Relaxed structures: C2H18CdN2O12S2

Hydrostatic pressure was applied to C2H18CdN2O12S2. The atoms and the lattice relaxed at each pressure.

C2H18CdN2O12S2 (P-1), relaxed in rVV10 (our DFT code):
{"group": "P-1", "cell": {"a": 6.946, "b": 7.255, "c": 7.406, "alpha": 73.38, "beta": 70.86, "gamma": 77.98}, "sites": [["C", "2i", 0.0466, 0.0812, 0.415], ["Cd", "1e", 0.5, 0.5, 0], ["H", "2i", 0.0724, 0.8065, 0.6304], ["H", "2i", 0.0809, 0.9329, 0.2002], ["H", "2i", 0.0822, 0.5573, 0.2694], ["H", "2i", 0.1486, 0.1495, 0.4547], ["H", "2i", 0.2328, 0.112, 0.1247], ["H", "2i", 0.2394, 0.5389, 0.3869], ["H", "2i", 0.2928, 0.8982, 0.2784], ["H", "2i", 0.3479, 0.8916, 0.7817], ["H", "2i", 0.4612, 0.761, 0.6272], ["N", "2i", 0.172, 0.9995, 0.2427], ["O", "2i", 0.1762, 0.4571, 0.6523], ["O", "2i", 0.1848, 0.1061, 0.8017], ["O", "2i", 0.2234, 0.5827, 0.2523], ["O", "2i", 0.3114, 0.3082, 0.9375], ["O", "2i", 0.4491, 0.7752, 0.7602], ["O", "2i", 0.4928, 0.7527, 0.388], ["S", "2i", 0.2955, 0.2807, 0.7473]]}

C2H18CdN2O12S2 (P-1), at 0.5 GPa, relaxed in rVV10 (our DFT code):
{"group": "P-1", "cell": {"a": 6.928, "b": 7.216, "c": 7.39, "alpha": 73.68, "beta": 70.4, "gamma": 77.75}, "sites": [["C", "2i", 0.047, 0.0811, 0.4147], ["Cd", "1e", 0.5, 0.5, 0], ["H", "2i", 0.0724, 0.8063, 0.6308], ["H", "2i", 0.0827, 0.5551, 0.2719], ["H", "2i", 0.0843, 0.9306, 0.1991], ["H", "2i", 0.1485, 0.1502, 0.4547], ["H", "2i", 0.2359, 0.1107, 0.1236], ["H", "2i", 0.2385, 0.5395, 0.3905], ["H", "2i", 0.2959, 0.8966, 0.2776], ["H", "2i", 0.3426, 0.894, 0.7845], ["H", "2i", 0.46, 0.7622, 0.6293], ["N", "2i", 0.1748, 0.9981, 0.2416], ["O", "2i", 0.1746, 0.462, 0.6553], ["O", "2i", 0.1801, 0.1095, 0.8016], ["O", "2i", 0.2236, 0.5821, 0.2555], ["O", "2i", 0.3102, 0.3092, 0.9388], ["O", "2i", 0.4448, 0.7766, 0.7635], ["O", "2i", 0.4944, 0.752, 0.3889], ["S", "2i", 0.293, 0.2831, 0.7483]]}

C2H18CdN2O12S2 (P-1), at 0.5 GPa, relaxed in r2SCAN+D3(BJ) (VASP):
{"group": "P-1", "cell": {"a": 6.832, "b": 7.121, "c": 7.31, "alpha": 74.13, "beta": 69.93, "gamma": 77.76}, "sites": [["C", "2i", 0.0451, 0.0826, 0.4149], ["Cd", "1e", 0.5, 0.5, 0], ["H", "2i", 0.0782, 0.8077, 0.6285], ["H", "2i", 0.0805, 0.5566, 0.2764], ["H", "2i", 0.0881, 0.9318, 0.1965], ["H", "2i", 0.1442, 0.1557, 0.4556], ["H", "2i", 0.2384, 0.1142, 0.1227], ["H", "2i", 0.2389, 0.54, 0.3937], ["H", "2i", 0.2993, 0.8997, 0.2763], ["H", "2i", 0.3389, 0.8939, 0.7887], ["H", "2i", 0.46, 0.7622, 0.6313], ["N", "2i", 0.1775, 0.0005, 0.2401], ["O", "2i", 0.175, 0.4581, 0.6563], ["O", "2i", 0.1774, 0.1096, 0.8045], ["O", "2i", 0.2236, 0.5806, 0.2591], ["O", "2i", 0.3112, 0.3102, 0.9355], ["O", "2i", 0.4413, 0.7757, 0.767], ["O", "2i", 0.4962, 0.757, 0.3897], ["S", "2i", 0.292, 0.2809, 0.7487]]}

C2H18CdN2O12S2 (P-1), at 1 GPa, relaxed in rVV10 (our DFT code):
{"group": "P-1", "cell": {"a": 6.909, "b": 7.177, "c": 7.367, "alpha": 73.92, "beta": 70.16, "gamma": 77.77}, "sites": [["C", "2i", 0.0473, 0.0811, 0.4145], ["Cd", "1e", 0.5, 0.5, 0], ["H", "2i", 0.0724, 0.8071, 0.6319], ["H", "2i", 0.0826, 0.5529, 0.2738], ["H", "2i", 0.0879, 0.9271, 0.1992], ["H", "2i", 0.1481, 0.1518, 0.4545], ["H", "2i", 0.238, 0.5395, 0.393], ["H", "2i", 0.2385, 0.1097, 0.1232], ["H", "2i", 0.2991, 0.8957, 0.2783], ["H", "2i", 0.3399, 0.8958, 0.7858], ["H", "2i", 0.46, 0.763, 0.63], ["N", "2i", 0.1777, 0.9966, 0.2415], ["O", "2i", 0.1726, 0.4652, 0.6568], ["O", "2i", 0.1764, 0.1111, 0.8017], ["O", "2i", 0.2238, 0.5804, 0.2575], ["O", "2i", 0.308, 0.3103, 0.94], ["O", "2i", 0.4429, 0.7779, 0.7649], ["O", "2i", 0.4959, 0.7509, 0.3898], ["S", "2i", 0.2907, 0.2846, 0.7488]]}

C2H18CdN2O12S2 (P-1), at 1 GPa, relaxed in r2SCAN+D3(BJ) (VASP):
{"group": "P-1", "cell": {"a": 6.813, "b": 7.06, "c": 7.253, "alpha": 75.82, "beta": 68.73, "gamma": 77.4}, "sites": [["C", "2i", 0.0429, 0.0826, 0.415], ["Cd", "1e", 0.5, 0.5, 0], ["H", "2i", 0.0816, 0.5529, 0.2836], ["H", "2i", 0.084, 0.8153, 0.6296], ["H", "2i", 0.1077, 0.9218, 0.1927], ["H", "2i", 0.1321, 0.1653, 0.458], ["H", "2i", 0.2344, 0.5374, 0.4074], ["H", "2i", 0.2484, 0.1114, 0.1219], ["H", "2i", 0.3132, 0.9022, 0.2764], ["H", "2i", 0.3215, 0.8957, 0.8019], ["H", "2i", 0.4595, 0.7651, 0.6396], ["N", "2i", 0.1894, 0.9977, 0.2383], ["O", "2i", 0.1607, 0.1174, 0.8082], ["O", "2i", 0.1697, 0.4648, 0.6668], ["O", "2i", 0.2235, 0.5778, 0.2713], ["O", "2i", 0.3093, 0.3096, 0.9389], ["O", "2i", 0.4285, 0.7774, 0.78], ["O", "2i", 0.4962, 0.2368, 0.6063], ["S", "2i", 0.284, 0.2826, 0.7522]]}

C2H18CdN2O12S2 (P-1), at 1.5 GPa, relaxed in rVV10 (our DFT code):
{"group": "P-1", "cell": {"a": 6.89, "b": 7.126, "c": 7.338, "alpha": 74.31, "beta": 69.55, "gamma": 77.65}, "sites": [["C", "2i", 0.0476, 0.0813, 0.4142], ["Cd", "1e", 0.5, 0.5, 0], ["H", "2i", 0.0728, 0.8074, 0.632], ["H", "2i", 0.0832, 0.5512, 0.2769], ["H", "2i", 0.0942, 0.9242, 0.1974], ["H", "2i", 0.1465, 0.154, 0.4552], ["H", "2i", 0.2372, 0.541, 0.3969], ["H", "2i", 0.2431, 0.1092, 0.1218], ["H", "2i", 0.3045, 0.8953, 0.2772], ["H", "2i", 0.3363, 0.8972, 0.7887], ["H", "2i", 0.4612, 0.7634, 0.6318], ["N", "2i", 0.1824, 0.9954, 0.2402], ["O", "2i", 0.1701, 0.4704, 0.6597], ["O", "2i", 0.1709, 0.1148, 0.802], ["O", "2i", 0.2239, 0.5811, 0.2609], ["O", "2i", 0.3041, 0.3129, 0.942], ["O", "2i", 0.4432, 0.7804, 0.7671], ["O", "2i", 0.4978, 0.7496, 0.391], ["S", "2i", 0.2871, 0.2877, 0.7498]]}

C2H18CdN2O12S2 (P-1), at 1.5 GPa, relaxed in r2SCAN+D3(BJ) (VASP):
{"group": "P-1", "cell": {"a": 6.784, "b": 6.997, "c": 7.198, "alpha": 76.93, "beta": 67.72, "gamma": 77.31}, "sites": [["C", "2i", 0.0437, 0.0812, 0.4135], ["Cd", "1e", 0.5, 0.5, 0], ["H", "2i", 0.0827, 0.5442, 0.2907], ["H", "2i", 0.0833, 0.8219, 0.6349], ["H", "2i", 0.1255, 0.9075, 0.1928], ["H", "2i", 0.1264, 0.171, 0.4573], ["H", "2i", 0.23, 0.5355, 0.4203], ["H", "2i", 0.26, 0.1034, 0.1198], ["H", "2i", 0.3055, 0.8983, 0.8133], ["H", "2i", 0.3258, 0.9006, 0.2795], ["H", "2i", 0.4583, 0.7682, 0.6485], ["N", "2i", 0.2015, 0.9908, 0.2379], ["O", "2i", 0.1456, 0.1253, 0.811], ["O", "2i", 0.1638, 0.4737, 0.6787], ["O", "2i", 0.2233, 0.5711, 0.2823], ["O", "2i", 0.3092, 0.3066, 0.942], ["O", "2i", 0.4192, 0.7825, 0.7917], ["O", "2i", 0.4883, 0.2361, 0.6007], ["S", "2i", 0.2763, 0.2857, 0.7553]]}
